Relaxed structures: NbTe4

In NbTe4, one Nb atom in 6 was replaced by Hf or Bi. All runs used one cell of 30 atoms, in which the atoms and the lattice relaxed.

Hf substituting for Nb in NbTe4 (C2/c), 1 in 6, relaxed in PBEsol:
{"group": "C2", "cell": {"a": 16.45, "b": 9.217, "c": 11.433, "beta": 92.38}, "sites": [["Hf", "2a", 0, 0.7491, 0], ["Nb", "2b", 0, 0.249, 0.5], ["Nb", "4c", 0.1613, 0.2504, 0.3377], ["Nb", "4c", 0.1788, 0.7505, 0.8212], ["Te", "4c", 0.0021, 0.3414, 0.261], ["Te", "4c", 0.0117, 0.6581, 0.7562], ["Te", "4c", 0.0507, 0.0137, 0.3566], ["Te", "4c", 0.0583, 0.9821, 0.8508], ["Te", "4c", 0.1118, 0.4859, 0.4797], ["Te", "4c", 0.1191, 0.5174, 0.9728], ["Te", "4c", 0.1604, 0.1583, 0.5753], ["Te", "4c", 0.1651, 0.8424, 0.0665], ["Te", "4c", 0.1668, 0.1598, 0.0958], ["Te", "4c", 0.1766, 0.8403, 0.587], ["Te", "4c", 0.2149, 0.4875, 0.1928], ["Te", "4c", 0.2254, 0.5131, 0.6853]]}
